Relaxed structures: Bi3InO6

In Bi3InO6, one O atom in 24 (4-fold site) was replaced by S, As or Se. All runs used one cell of 40 atoms, in which the atoms and the lattice relaxed.

S substituting for O (4-fold site) in Bi3InO6 (R-3), 1 in 24, relaxed in r2SCAN:
40
Lattice="5.1794 3.2285 -7.2808 -5.1854 3.1247 -7.3285 0.0936 5.8853 7.1191" pbc="T T T"
O 1.506 5.369 -10.438
O -0.506 8.033 -10.353
O -1.395 4.788 -10.202
In 0.02 6.237 -9.178
O 1.381 7.664 -8.192
O -1.767 6.794 -8.089
O 0.638 4.496 -7.957
In 0.176 12 -7.38
O 1.393 10.505 -6.436
Bi 1.786 8.198 -6.137
Bi -2.44 6.575 -5.973
Bi 0.919 4.025 -5.908
O -4.098 4.185 -5.761
O 3.646 3.221 -5.681
O -0.897 4.944 -5.193
Bi -1.616 10.144 -5.164
Bi 4.4 5.301 -5.125
O 1.76 5.973 -5.146
O -0.947 7.759 -5.055
Bi -2.595 2.562 -5.026
In 0.099 6.329 -3.802
Bi -4.32 6.708 -2.48
O 0.918 7.797 -2.483
Bi 2.527 9.484 -2.434
O 0.684 4.732 -2.349
O -1.557 6.525 -2.337
Bi 1.656 1.907 -2.219
Bi -1.543 4.408 -1.729
O -3.532 8.899 -1.738
Bi 2.527 5.581 -1.473
O 4.337 7.529 -1.357
Bi -0.895 8.415 -1.422
S -0.905 1.89 -0.919
O -1.362 4.915 0.335
O 1.905 5.557 0.594
O -0.403 7.826 0.598
In 0.058 5.974 1.67
O 0.53 4.138 2.776
O -1.79 6.305 2.762
O 1.496 7.197 2.848

S substituting for O (4-fold site) in Bi3InO6 (R-3), 1 in 24, relaxed in PBEsol:
40
Lattice="5.103 3.1321 -7.3479 -5.0707 3.0963 -7.3402 0.0151 5.8522 7.1932" pbc="T T T"
O 1.687 5.486 -10.371
O -0.566 7.963 -10.384
O -1.264 4.652 -10.261
In 0.022 6.139 -9.213
O -1.834 6.556 -8.157
O 1.277 7.634 -8.227
O 0.65 4.359 -8.011
In 0.141 11.879 -7.378
O 1.084 10.339 -6.255
Bi 1.693 8.072 -6.083
Bi -2.425 6.468 -5.983
Bi 0.898 3.83 -5.941
O 3.513 3.158 -5.789
O -3.986 4.194 -5.735
O -0.934 4.786 -5.179
Bi 4.247 5.256 -5.186
Bi -1.605 10.008 -5.195
O 1.779 5.836 -5.145
O -0.807 7.64 -5.139
Bi -2.563 2.588 -5.024
In 0.084 6.165 -3.818
O 0.654 4.588 -2.383
O -1.641 6.44 -2.444
Bi -4.281 6.675 -2.446
O 1.008 7.519 -2.405
Bi 2.526 9.353 -2.398
Bi 1.672 1.941 -2.245
Bi -1.635 4.339 -1.694
O -3.392 8.848 -1.567
Bi 2.427 5.539 -1.507
O 4.133 7.59 -1.482
Bi -0.887 8.342 -1.479
S -0.806 1.915 -0.861
O -1.376 4.878 0.376
O 1.87 5.525 0.618
O -0.496 7.791 0.608
In 0.007 5.929 1.69
O 0.558 4.078 2.776
O -1.843 6.187 2.818
O 1.383 7.168 2.853

As substituting for O (4-fold site) in Bi3InO6 (R-3), 1 in 24, spin-polarized, relaxed in r2SCAN:
40
Lattice="5.2137 3.1489 -7.3143 -5.1201 3.1648 -7.2466 -0.0597 5.9925 7.1587" pbc="T T T"
O -1.293 4.923 -10.259
O 1.639 5.425 -10.326
O -0.423 8.048 -10.278
In 0.068 6.219 -9.086
O 1.221 7.789 -8.104
O -1.828 6.412 -8.009
O 0.781 4.524 -7.848
In 0.196 12.059 -7.307
O 1.229 10.517 -6.266
Bi 1.691 8.254 -6.063
O 3.483 3.043 -5.961
Bi -2.357 6.497 -5.948
Bi 0.932 3.996 -5.83
O -4.118 4.174 -5.518
O -0.964 4.96 -5.155
Bi 4.358 5.251 -5.17
O -0.765 7.742 -5.222
Bi -1.747 10.205 -5.196
O 1.753 5.917 -5.089
Bi -2.571 2.601 -4.939
In 0.075 6.374 -3.792
Bi -4.469 6.681 -2.427
O -1.612 6.681 -2.397
O 0.523 4.766 -2.335
O 1.133 7.5 -2.271
Bi 2.561 9.619 -2.347
Bi 1.835 1.94 -2.198
Bi -1.657 4.551 -1.706
Bi 2.278 5.776 -1.505
O 4.286 7.621 -1.466
Bi -0.931 8.502 -1.392
O -3.183 9.22 -1.27
As -0.698 2.056 -0.851
O -1.495 5.096 0.345
O 1.765 5.733 0.554
O -0.637 7.939 0.621
In -0.079 6.035 1.702
O 0.166 4.072 2.749
O -1.846 6.478 2.899
O 1.398 7.082 2.913

As substituting for O (4-fold site) in Bi3InO6 (R-3), 1 in 24, spin-polarized, relaxed in PBEsol:
40
Lattice="5.124 3.1337 -7.4036 -5.0249 3.1739 -7.3195 -0.0842 5.8738 7.1892" pbc="T T T"
O 1.675 5.473 -10.403
O -0.517 8.021 -10.402
O -1.24 4.774 -10.306
In 0.047 6.184 -9.208
O 1.208 7.758 -8.281
O -1.854 6.43 -8.161
O 0.794 4.444 -7.988
In 0.162 11.953 -7.412
O 1.133 10.42 -6.328
Bi 1.67 8.18 -6.149
O 3.425 3.086 -5.981
Bi -2.421 6.454 -6.033
Bi 0.932 3.897 -5.933
O -3.97 4.202 -5.574
O -0.96 4.902 -5.257
Bi -1.695 10.067 -5.279
Bi 4.231 5.236 -5.235
O 1.789 5.889 -5.158
O -0.817 7.702 -5.225
Bi -2.495 2.633 -4.966
In 0.067 6.274 -3.871
O 0.553 4.652 -2.457
O -1.648 6.567 -2.488
Bi -4.363 6.659 -2.446
Bi 2.505 9.471 -2.401
O 1.089 7.439 -2.334
Bi 1.746 1.927 -2.239
Bi -1.678 4.443 -1.772
Bi 2.294 5.666 -1.553
O 4.119 7.543 -1.517
Bi -0.935 8.407 -1.472
O -3.242 9.021 -1.42
As -0.65 2.089 -0.754
O -1.466 5.028 0.301
O 1.785 5.622 0.561
O -0.621 7.877 0.603
In -0.082 5.949 1.668
O 0.313 4.024 2.741
O -1.898 6.269 2.841
O 1.322 7.089 2.845

As substituting for O (4-fold site) in Bi3InO6 (R-3), 1 in 24, spin-polarized, relaxed in HSE06:
40
Lattice="5.2208 3.1684 -7.3183 -5.1614 3.1796 -7.2771 -0.0388 6.0035 7.1663" pbc="T T T"
O 1.616 5.472 -10.374
O -1.353 4.981 -10.291
O -0.421 8.076 -10.33
In 0.046 6.257 -9.118
O 1.196 7.831 -8.121
O -1.825 6.405 -8.003
O 0.785 4.582 -7.885
In 0.168 12.077 -7.339
O 1.226 10.554 -6.289
Bi 1.668 8.284 -6.115
Bi -2.302 6.517 -5.959
O 3.507 3.027 -5.939
Bi 0.931 4.069 -5.879
O -4.161 4.205 -5.589
O -0.953 4.986 -5.172
Bi 4.412 5.264 -5.169
O -0.725 7.748 -5.245
Bi -1.799 10.266 -5.194
O 1.726 5.937 -5.122
Bi -2.603 2.598 -4.999
In 0.093 6.395 -3.793
Bi -4.51 6.684 -2.464
O -1.595 6.692 -2.394
Bi 2.537 9.704 -2.401
O 0.516 4.787 -2.31
Bi 1.854 1.917 -2.169
O 1.118 7.488 -2.245
Bi -1.623 4.585 -1.694
Bi 2.249 5.815 -1.474
O 4.332 7.604 -1.454
Bi -0.939 8.498 -1.395
O -3.185 9.232 -1.292
As -0.755 2.005 -0.89
O -1.498 5.101 0.343
O 1.744 5.794 0.56
O -0.685 7.948 0.598
In -0.082 6.059 1.713
O 0.137 4.075 2.765
O -1.827 6.564 2.887
O 1.404 7.123 2.942

Se substituting for O (4-fold site) in Bi3InO6 (R-3), 1 in 24, relaxed in r2SCAN:
40
Lattice="4.9839 3.0803 -7.4538 -5.2337 3.1074 -7.6127 0.0981 5.8441 7.3911" pbc="T T T"
O 1.195 5.24 -10.84
O -1.074 7.874 -10.416
O -1.696 4.59 -10.192
In -0.21 6.09 -9.401
O 1.135 7.607 -8.608
O 0.338 4.277 -8.298
O -1.998 6.613 -8.186
In -0.112 11.752 -7.459
Bi 1.648 8.119 -6.454
Bi 0.887 3.733 -6.291
O -3.903 4.106 -6.199
Bi -2.373 6.376 -6.081
O 3.522 2.691 -5.715
O -0.633 7.483 -5.571
O -0.782 4.761 -5.403
Bi -2.631 2.645 -5.274
Bi -1.845 9.782 -5.065
Bi 4.016 5.245 -4.984
O 2.059 6.09 -4.923
In 0.171 6.223 -3.988
O -1.675 6.484 -2.764
O 0.577 7.973 -2.768
Bi 2.291 9.324 -2.687
O 0.648 4.722 -2.471
Bi -4.404 6.662 -2.546
Bi 1.424 1.887 -2.212
Bi -1.509 4.455 -1.896
O -3.849 8.79 -1.848
Bi -1.089 8.382 -1.487
Bi 2.519 5.485 -1.275
O 4.187 7.125 -1.089
Se -1.294 1.899 -0.544
O -1.277 5.205 0.077
O -0.174 7.828 0.634
O -3.695 7.233 0.791
O 1.989 5.471 1.007
In 0.013 5.911 1.756
O -1.901 6.207 2.692
O 0.114 4.049 2.972
O 1.295 7.182 3.117

Se substituting for O (4-fold site) in Bi3InO6 (R-3), 1 in 24, relaxed in PBEsol:
40
Lattice="4.9992 3.194 -7.4498 -5.1195 3.1427 -7.5542 0.1042 5.7693 7.2711" pbc="T T T"
O 1.323 5.34 -10.759
O -0.866 7.954 -10.508
O -1.5 4.62 -10.305
In -0.098 6.175 -9.406
O 1.231 7.676 -8.557
O 0.518 4.371 -8.266
O -1.921 6.644 -8.294
In 0.064 11.849 -7.549
O 1.334 10.379 -6.673
Bi 1.714 8.163 -6.4
Bi 0.908 3.853 -6.184
Bi -2.425 6.495 -6.111
O -3.906 4.167 -5.989
O 3.559 3.09 -5.691
O -0.842 4.827 -5.376
O -0.765 7.638 -5.344
Bi -2.529 2.641 -5.183
O 1.897 5.906 -5.199
Bi -1.661 9.95 -5.243
Bi 4.129 5.243 -5.128
In 0.157 6.222 -3.987
O -1.652 6.483 -2.675
Bi -4.258 6.705 -2.594
O 0.824 7.722 -2.594
Bi 2.384 9.34 -2.629
O 0.672 4.648 -2.514
Bi 1.511 1.97 -2.242
Bi -1.55 4.41 -1.907
O -3.598 8.797 -1.86
Bi 2.508 5.52 -1.462
Bi -0.978 8.361 -1.532
O 4.115 7.372 -1.312
Se -1.098 1.943 -0.651
O -1.288 5.065 0.119
O -0.349 7.826 0.611
O 1.986 5.526 0.775
In 0.062 5.907 1.67
O -1.833 6.09 2.664
O 0.521 4.071 2.831
O 1.371 7.214 2.929
